Hexagonal MoV2B6 from first principles

This crystal was built from NbV2B6 (P6/mmm) by replacing Nb by Mo.

Method
r2SCAN: meta-GGA DFT (our DFT code), gave the structure
PBEsol: plane-wave DFT (our DFT code), relaxed for itself

Computing times, on virtual CPUs of a shared AMD EPYC server
Method | k-points | One run
r2SCAN (our DFT code) | 8×8×11 | 27 s on 1 CPU
PBEsol (our DFT code) | 8×8×11 | 16 s on 1 CPU
MS2 (GPAW) | 8×8×11 | not given
rMGGAC (VASP) | 8×8×11 | not given
HSE06 (our DFT code) | 8×8×10 | 37 s on 4 CPUs
One run is the wall time to compute the 9-atom cell from scratch, at fixed geometry with those k-points, plus any analysis of its bands, orbitals and charges, which differs between methods.

The resistivity is only the part that phonons cause in a perfect, ordered crystal, by the Boltzmann equation with harmonic phonons and no thermal expansion. In tests, half of 74 compounds measured 1.1 to 2 times r2SCAN's value, or 1.2 to 2.1 times PBEsol's, in part from their defects. A quarter measured more, carbides often several times as much, and a few about a third less than was computed. The mean over directions is the inverse of the mean conductivity, and is near a polycrystal's value.

Structure
The crystal is hexagonal (P6/mmm). Its primitive cell in extended XYZ format, in Å:
9
Lattice="5.2313 0 0 -2.6156 4.5304 0 0 0 3.0756" pbc="T T T"
B 1.765 0 1.538
B 3.466 0 1.538
B 0.882 1.528 1.538
B 1.733 3.002 1.538
B -0.882 1.528 1.538
B -1.733 3.002 1.538
V 0 3.02 0
V 2.616 1.51 0
Mo 0 0 0

Stability
At 0 K, r2SCAN finds an imaginary vibration in a supercell of 144 atoms, which may only come from too few k-points, though PBEsol finds no imaginary vibration in a supercell of 144 atoms.

Properties
Property | r2SCAN | PBEsol
Formation energy (eV/atom) | −0.603 | −0.642
Volume per atom (Å³) | 8.10 | 8.01
Resistivity from phonons at 300 K (mean over directions), in μΩ cm | n/a | 20.1
Bulk modulus (GPa) | n/a | 309

It has no band gap in r2SCAN, and the states at the Fermi level are mainly V d and Mo d. It has none in HSE06 either.